Crystal record: ZrTiS4Br3Cl (P1)

This crystal was modelled from HfS2Br2 (P-1) by replacing 25% of the Br by Cl in an ordered pattern, then replacing Hf by Zr, then replacing 50% of the Zr by Ti in an ordered pattern.

How was it computed?
Structure relaxed by r2SCAN+D3(BJ) in our DFT code. Relaxed separately: the hybrid HSE06+D3(BJ) (our DFT code) and rVV10 (our DFT code).

Computing times, on virtual CPUs of a shared Intel Xeon server
Method | k-points | One run
r2SCAN+D3(BJ) (our DFT code) | 4×4×4 | 2.9 min on 1 CPU
r2SCAN+D3(BJ) (VASP) | 4×4×4 | not given
rVV10 (our DFT code) | 4×4×4 | 93 s on 1 CPU
r2SCAN (Quantum ESPRESSO) | 4×4×4 | not given
MS0 (VASP) | 4×4×4 | not given
HISS+SOC (our DFT code) | 2×2×2 | 3.2 min on 2 CPUs
HSE06+D3(BJ) (our DFT code) | 3×3×3 | 2.5 min on 1 CPU
One run is the wall time to compute the 10-atom cell from scratch, at fixed geometry with those k-points, plus any analysis of its bands, orbitals and charges, which differs between methods. Semilocal runs correct the energies, forces and stresses of HSE06+D3(BJ) (our DFT code) for a coarse k-mesh, and a single run's time leaves them out.

The formation energy's elemental references include the Br2 molecule and the S8 molecule. HSE06+D3(BJ) (our DFT code): In tests on layered crystals, this functional made a layer's own lattice about 1% too small, and put the layers about 3% too close. The HSE06+D3(BJ) k-mesh is coarse, which can put its gap about 0.05 eV off.

Where are the atoms?
The crystal is triclinic (P1). Its primitive cell in POSCAR format:
ZrTiS4Br3Cl
1.0
6.5829 -0.0443 -0.0806
3.2474 5.8477 0.0417
2.5561 1.6776 6.3816
S Cl Br Ti Zr
4 1 3 1 1
Direct
0.0615 0.5786 0.6921
0.9566 0.402 0.3025
0.2498 0.4546 0.1113
0.767 0.5253 0.8797
0.1605 0.9966 0.7832
0.8216 0.0194 0.2504
0.4064 0.8457 0.2378
0.5803 0.1645 0.7472
0.134 0.225 0.9996
0.862 0.7883 0.9961

What does the calculation predict?
Property | r2SCAN+D3(BJ) | HSE06+D3(BJ) | rVV10
Band gap (eV) | 1.20 | 1.98 | 0.92
Formation energy (eV/atom) | −1.441 | −1.419 | −1.343
Volume per atom (Å³) | 24.69 | 23.45 | 24.94
Bulk modulus (GPa) | n/a | 27 | 25
Harmonic-mean electron mass (m_e) | 3.326 | n/a | n/a

In r2SCAN+D3(BJ) the gap is indirect; the conduction edge is mainly Ti d.

What is known of its stability?
At 0 K, r2SCAN+D3(BJ) finds no imaginary vibration at the zone centre. Its r2SCAN+D3(BJ) energy of mixing from Zr2S4Br3Cl and Ti2S4Br3Cl in the P1 structure is +5 meV/atom.